Relaxed structures: MnFeNi

A uniaxial stress strained MnFeNi along [001]. Positive strain is tensile. The atoms and the rest of the lattice relaxed, so that the only stress is the imposed one.

MnFeNi (I4mm), +0.75% uniaxial strain along [001], spin-polarized, not the ground state, relaxed in PBE:
{"group": "I4mm", "cell": {"a": 2.439, "c": 11.219}, "sites": [["Fe", "2a", 0, 0, 0.002], ["Mn", "2a", 0, 0, 0.3294], ["Ni", "2a", 0, 0, 0.6686]]}

MnFeNi (I4mm), +1.5% uniaxial strain along [001], spin-polarized, not the ground state, relaxed in PBE:
{"group": "I4mm", "cell": {"a": 2.434, "c": 11.303}, "sites": [["Fe", "2a", 0, 0, 0.002], ["Mn", "2a", 0, 0, 0.3293], ["Ni", "2a", 0, 0, 0.6687]]}

MnFeNi (I4mm), +2.25% uniaxial strain along [001], spin-polarized, not the ground state, relaxed in PBE:
{"group": "I4mm", "cell": {"a": 2.429, "c": 11.386}, "sites": [["Fe", "2a", 0, 0, 0.0021], ["Mn", "2a", 0, 0, 0.3292], ["Ni", "2a", 0, 0, 0.6687]]}

MnFeNi (I4mm), +2.25% uniaxial strain along [001], other dimensions held, spin-polarized, not the ground state, relaxed in PBE:
{"group": "I4mm", "cell": {"a": 2.445, "c": 11.386}, "sites": [["Fe", "2a", 0, 0, 0.002], ["Mn", "2a", 0, 0, 0.3291], ["Ni", "2a", 0, 0, 0.6689]]}
